Crystal record: Mn6Al2BC (R-3m)

Mn6Al2BC was derived from Zr3AlC (Pm-3m) by making a 2 + 2 superlattice of C and B (111) planes (on the ordered crystal's own axes), then replacing Zr by Mn.

We optimised the atoms and lattice with plane-wave r2SCAN in VASP, keeping the symmetry. For comparison we relaxed it with PBEsol (VASP) and the machine-learned potential PET-OMat-S.

Computing times, on virtual CPUs of a shared Intel Xeon server
Method | k-points | One run
r2SCAN (VASP) | 6×6×6 | not given
PBEsol (VASP) | 6×6×6 | not given
PET-OMat-S | n/a | under 1 s on 1 CPU
PBEsol+DMFT (w2dynamics) | 8×8×8 | 18 min on 16 CPUs
One run is the wall time to compute the 20-atom cell from scratch, at fixed geometry with those k-points, plus any analysis of its bands, orbitals and charges, which differs between methods. DMFT's k-points and times are for primitive cells, which can have fewer atoms, and one run covers its bands and all the iterations of its loop.

r2SCAN tends to overstate a metal's moments. The formation energy's elemental references include diamond-cubic C and antiferromagnetic fcc Mn. The density of states is a broadened average over interpolated bands, and can be 20% or more from the value at the Fermi level itself. The spins were started parallel, and another order may lie lower.

data_Mn6Al2BC
_symmetry_space_group_name_H-M 'R-3m'
_symmetry_Int_Tables_number 166
_cell_length_a 5.647
_cell_length_b 5.647
_cell_length_c 27.654
_cell_angle_alpha 90
_cell_angle_beta 90
_cell_angle_gamma 120
loop_
_atom_site_label
_atom_site_fract_x
_atom_site_fract_y
_atom_site_fract_z
B1 0 0 0.124
C1 0 0 0.3739
Al1 0 0 0.2487
Al2 0 0 0.5
Al3 0 0 0
Mn1 0.1692 0.3385 0.0822
Mn2 0 0.5 0.5
Mn3 0 0.5 0

Property | r2SCAN | PBEsol | PET-OMat-S
Formation energy (eV/atom) | −0.202 | −0.180 | −0.213
Spin moment per atom (μB) | 1.86 | 0.91 | n/a
Volume per atom (Å³) | 12.73 | 10.99 | 11.34
Bulk modulus (GPa) | n/a | n/a | 161
Density of states within 0.4 eV of E_F (states/eV per atom) | 0.49 | 0.87 | n/a

It has no band gap in r2SCAN, and the states at the Fermi level are mainly Mn d. Dynamical mean-field theory (PBEsol+DMFT in w2dynamics; U = 6 eV and J = 0.76 eV on Mn d) describes the paramagnet at 600 K. Such results depend on U and J. The paramagnet is a bad metal, in which d electrons of Mn scatter too strongly to form quasiparticles, so it has no mass enhancement. It has unscreened d moments of up to 2.3 μB.

At 0 K, PET-OMat-S finds no imaginary vibration in a supercell of 80 atoms.